Relaxed structures: Ti2CrIr

In Ti2CrIr, one Ir atom in 8 was replaced by Rh or Ag. All runs used one cell of 32 atoms, in which the atoms and the lattice relaxed.

Rh substituting for Ir in Ti2CrIr (Fm-3m), 1 in 8, spin-polarized, relaxed in PBEsol:
{"group": "Fm-3m", "cell": {"a": 12.12}, "sites": [["Cr", "8c", 0.25, 0.25, 0.25], ["Cr", "24e", 0, 0, 0.2498], ["Ir", "4a", 0, 0, 0], ["Ir", "24d", 0, 0.25, 0.25], ["Rh", "4b", 0, 0, 0.5], ["Ti", "32f", 0.125, 0.125, 0.375], ["Ti", "32f", 0.125, 0.125, 0.125]]}

Ag substituting for Ir in Ti2CrIr (Fm-3m), 1 in 8, spin-polarized, relaxed in PBEsol:
{"group": "Fm-3m", "cell": {"a": 12.151}, "sites": [["Ag", "4b", 0, 0, 0.5], ["Cr", "8c", 0.25, 0.25, 0.25], ["Cr", "24e", 0, 0, 0.2498], ["Ir", "4a", 0, 0, 0], ["Ir", "24d", 0, 0.25, 0.25], ["Ti", "32f", 0.1246, 0.1246, 0.1246], ["Ti", "32f", 0.1279, 0.1279, 0.3721]]}
